Relaxed structures: WGeSi

A uniaxial stress strained WGeSi along [110]. Positive strain is tensile. The atoms and the rest of the lattice relaxed, so that the only stress is the imposed one.

WGeSi (I4mm), -1.2% uniaxial strain along [110], relaxed in PBE (VASP):
{"group": "Fmm2", "cell": {"a": 4.592, "b": 4.653, "c": 8.103}, "sites": [["Ge", "4a", 0, 0, 0.3343], ["Si", "4a", 0, 0, 0.6619], ["W", "4a", 0, 0, 0.0039]]}

WGeSi (I4mm), -2.4% uniaxial strain along [110], relaxed in PBE (VASP):
{"group": "Fmm2", "cell": {"a": 4.536, "b": 4.659, "c": 8.126}, "sites": [["Ge", "4a", 0, 0, 0.3341], ["Si", "4a", 0, 0, 0.6618], ["W", "4a", 0, 0, 0.0041]]}

WGeSi (I4mm), -3.6% uniaxial strain along [110], relaxed in PBE (VASP):
{"group": "Fmm2", "cell": {"a": 4.481, "b": 4.665, "c": 8.152}, "sites": [["Ge", "4a", 0, 0, 0.3338], ["Si", "4a", 0, 0, 0.6618], ["W", "4a", 0, 0, 0.0044]]}

WGeSi (I4mm), -3.6% uniaxial strain along [110], other dimensions held, relaxed in PBE (VASP):
{"group": "Fmm2", "cell": {"a": 4.481, "b": 4.648, "c": 8.083}, "sites": [["Ge", "4a", 0, 0, 0.3337], ["Si", "4a", 0, 0, 0.6624], ["W", "4a", 0, 0, 0.004]]}
